Relaxed structures: WIr2Co

In WIr2Co, every W atom was replaced by Nb or Ta. Each began in the structure of WIr2Co, and the atoms and the lattice relaxed within its symmetry.

WIr2Co (Ama2), relaxed in PBEsol (our DFT code):
{"group": "Ama2", "cell": {"a": 4.291, "b": 9.321, "c": 5.36}, "sites": [["Co", "4b", 0.25, 0.4198, 0.2621], ["Ir", "4b", 0.25, 0.1638, 0.5167], ["Ir", "4b", 0.25, 0.4181, 0.7603], ["W", "4b", 0.25, 0.1639, 0.0001]]}

WIr2Co (Ama2), relaxed in LDA (VASP):
{"group": "Ama2", "cell": {"a": 4.271, "b": 9.287, "c": 5.338}, "sites": [["Co", "4b", 0.25, 0.4202, 0.2625], ["Ir", "4b", 0.25, 0.1637, 0.5175], ["Ir", "4b", 0.25, 0.418, 0.7601], ["W", "4b", 0.25, 0.1635, 0.9992]]}

WIr2Co (Ama2), relaxed in rMS-RPBEl (VASP):
{"group": "Ama2", "cell": {"a": 4.299, "b": 9.325, "c": 5.36}, "sites": [["Co", "4b", 0.25, 0.4197, 0.2612], ["Ir", "4b", 0.25, 0.1638, 0.5163], ["Ir", "4b", 0.25, 0.4183, 0.7608], ["W", "4b", 0.25, 0.1644, 0.0009]]}

WIr2Co (Ama2), relaxed in HSE06 (our DFT code):
{"group": "Ama2", "cell": {"a": 4.288, "b": 9.314, "c": 5.346}, "sites": [["Co", "4b", 0.25, 0.4209, 0.2622], ["Ir", "4b", 0.25, 0.1643, 0.5169], ["Ir", "4b", 0.25, 0.4186, 0.7607], ["W", "4b", 0.25, 0.1638, 0.9994]]}

WIr2Co (Ama2), relaxed in HSEsol+SOC (our DFT code):
{"group": "Ama2", "cell": {"a": 4.267, "b": 9.26, "c": 5.32}, "sites": [["Co", "4b", 0.25, 0.4203, 0.2621], ["Ir", "4b", 0.25, 0.1643, 0.5171], ["Ir", "4b", 0.25, 0.4186, 0.7603], ["W", "4b", 0.25, 0.1638, 0.9997]]}

NbIr2Co (Ama2), relaxed in PBEsol (our DFT code):
{"group": "Ama2", "cell": {"a": 4.35, "b": 9.395, "c": 5.388}, "sites": [["Co", "4b", 0.25, 0.4217, 0.2541], ["Ir", "4b", 0.25, 0.1614, 0.5176], ["Ir", "4b", 0.25, 0.418, 0.7642], ["Nb", "4b", 0.25, 0.1649, 0.0033]]}

NbIr2Co (Ama2), relaxed in rMS-RPBEl (VASP):
{"group": "Ama2", "cell": {"a": 4.359, "b": 9.411, "c": 5.392}, "sites": [["Co", "4b", 0.25, 0.4221, 0.2527], ["Ir", "4b", 0.25, 0.1613, 0.5175], ["Ir", "4b", 0.25, 0.4182, 0.7647], ["Nb", "4b", 0.25, 0.1655, 0.0043]]}

NbIr2Co (Ama2), relaxed in HSEsol+SOC (our DFT code):
{"group": "Ama2", "cell": {"a": 4.319, "b": 9.345, "c": 5.347}, "sites": [["Co", "4b", 0.25, 0.4229, 0.2525], ["Ir", "4b", 0.25, 0.1614, 0.5184], ["Ir", "4b", 0.25, 0.418, 0.7646], ["Nb", "4b", 0.25, 0.1649, 0.0037]]}

TaIr2Co (Ama2), relaxed in PBEsol (our DFT code):
{"group": "Ama2", "cell": {"a": 4.355, "b": 9.394, "c": 5.389}, "sites": [["Co", "4b", 0.25, 0.4216, 0.2541], ["Ir", "4b", 0.25, 0.1614, 0.5175], ["Ir", "4b", 0.25, 0.418, 0.764], ["Ta", "4b", 0.25, 0.1651, 0.0036]]}

TaIr2Co (Ama2), relaxed in LDA (VASP):
{"group": "Ama2", "cell": {"a": 4.336, "b": 9.36, "c": 5.369}, "sites": [["Co", "4b", 0.25, 0.4219, 0.2545], ["Ir", "4b", 0.25, 0.1614, 0.5179], ["Ir", "4b", 0.25, 0.4179, 0.7638], ["Ta", "4b", 0.25, 0.1647, 0.003]]}

TaIr2Co (Ama2), relaxed in rMS-RPBEl (VASP):
{"group": "Ama2", "cell": {"a": 4.362, "b": 9.409, "c": 5.39}, "sites": [["Co", "4b", 0.25, 0.4219, 0.253], ["Ir", "4b", 0.25, 0.1613, 0.5174], ["Ir", "4b", 0.25, 0.4182, 0.7642], ["Ta", "4b", 0.25, 0.1657, 0.0045]]}

TaIr2Co (Ama2), relaxed in HSE06 (our DFT code):
{"group": "Ama2", "cell": {"a": 4.354, "b": 9.413, "c": 5.381}, "sites": [["Co", "4b", 0.25, 0.423, 0.2524], ["Ir", "4b", 0.25, 0.1616, 0.5182], ["Ir", "4b", 0.25, 0.4183, 0.7643], ["Ta", "4b", 0.25, 0.1655, 0.0044]]}

TaIr2Co (Ama2), relaxed in HSEsol+SOC (our DFT code):
{"group": "Ama2", "cell": {"a": 4.325, "b": 9.347, "c": 5.35}, "sites": [["Co", "4b", 0.25, 0.4227, 0.2526], ["Ir", "4b", 0.25, 0.1615, 0.5182], ["Ir", "4b", 0.25, 0.418, 0.7643], ["Ta", "4b", 0.25, 0.1651, 0.004]]}

NbIr2Co (Ama2), held on the lattice of WIr2Co, relaxed in r2SCAN (our DFT code):
{"group": "Ama2", "cell": {"a": 4.305, "b": 9.356, "c": 5.375}, "sites": [["Co", "4b", 0.25, 0.4222, 0.2542], ["Ir", "4b", 0.25, 0.1615, 0.5182], ["Ir", "4b", 0.25, 0.4179, 0.7638], ["Nb", "4b", 0.25, 0.1646, 0.0029]]}

NbIr2Co (Ama2), held on the lattice of WIr2Co, relaxed in PBEsol (our DFT code):
{"group": "Ama2", "cell": {"a": 4.291, "b": 9.321, "c": 5.36}, "sites": [["Co", "4b", 0.25, 0.4217, 0.2547], ["Ir", "4b", 0.25, 0.1616, 0.5178], ["Ir", "4b", 0.25, 0.4177, 0.7639], ["Nb", "4b", 0.25, 0.1644, 0.0028]]}

NbIr2Co (Ama2), held on the lattice of WIr2Co, relaxed in rMS-RPBEl (VASP):
{"group": "Ama2", "cell": {"a": 4.299, "b": 9.325, "c": 5.36}, "sites": [["Co", "4b", 0.25, 0.4219, 0.2534], ["Ir", "4b", 0.25, 0.1615, 0.5177], ["Ir", "4b", 0.25, 0.4179, 0.7644], ["Nb", "4b", 0.25, 0.1649, 0.0037]]}

NbIr2Co (Ama2), held on the lattice of WIr2Co, relaxed in HSEsol+SOC (our DFT code):
{"group": "Ama2", "cell": {"a": 4.267, "b": 9.259, "c": 5.32}, "sites": [["Co", "4b", 0.25, 0.4227, 0.2531], ["Ir", "4b", 0.25, 0.1616, 0.5185], ["Ir", "4b", 0.25, 0.4177, 0.7645], ["Nb", "4b", 0.25, 0.1643, 0.0031]]}
